GeHf5N8 (I-4)

This crystal was derived from GeSi5N8 (I-4; itself made from Si3N4 by substitution) by replacing Si by Hf.

We optimised the atoms and lattice with plane-wave PBE in VASP, keeping the symmetry. We then ran the hybrid HSE06@PBE (GPAW) and mBJ (VASP) on the result. For comparison we relaxed it with the machine-learned potential PET-OMat-S.

Computing times, on virtual CPUs of a shared server
Method | k-points | One run
PBE (VASP) | 6×6×6 | not given
mBJ (VASP) | 6×6×6 | not given
HSE06@PBE (GPAW) | 3×3×3 | 5.4 min on 4 CPUs
PET-OMat-S | n/a | under 1 s on 1 CPU
One run is the wall time to compute the 14-atom cell from scratch, at fixed geometry with those k-points, plus any analysis of its bands, orbitals and charges, which differs between methods.

The HSE06@PBE k-mesh misses a band edge, which was reached by a step of 0.16 eV along the PBE bands. In PBE, the conduction edge lies off the points of symmetry and was only roughly located, which at times puts the electron mass 10% or more off.

The crystal is tetragonal, I-4 (No. 82), with a = 7.553 Å, c = 7.231 Å. Its sites are N 8g (0.212, 0.010, 0.141), 8g (0.226, 0.491, 0.098); Hf 2c (0, 1/2, 1/4), 8g (0.352, 0.253, 0.130); Ge 2a (0, 0, 0). Hf has 4 N at 2.04 to 2.11 Å; Ge has 4 N at 1.90 Å.

At 0 K, PET-OMat-S finds no imaginary vibration at the zone centre.

Property | Method and value
Band gap (eV) | PBE gives 1.81, HSE06@PBE gives 2.98, mBJ gives 2.90
Formation energy (eV/atom) | PBE gives −1.208, PET-OMat-S gives −1.274
Volume per atom (Å³) | PBE gives 14.73, PET-OMat-S gives 14.74
Bulk modulus (GPa) | PET-OMat-S gives 109
Harmonic-mean electron mass (m_e) | PBE gives 0.668
Harmonic-mean hole mass (m_e) | PBE gives 1.63

In PBE the gap is indirect; the valence edge is mainly N p; the conduction edge is mainly Hf d.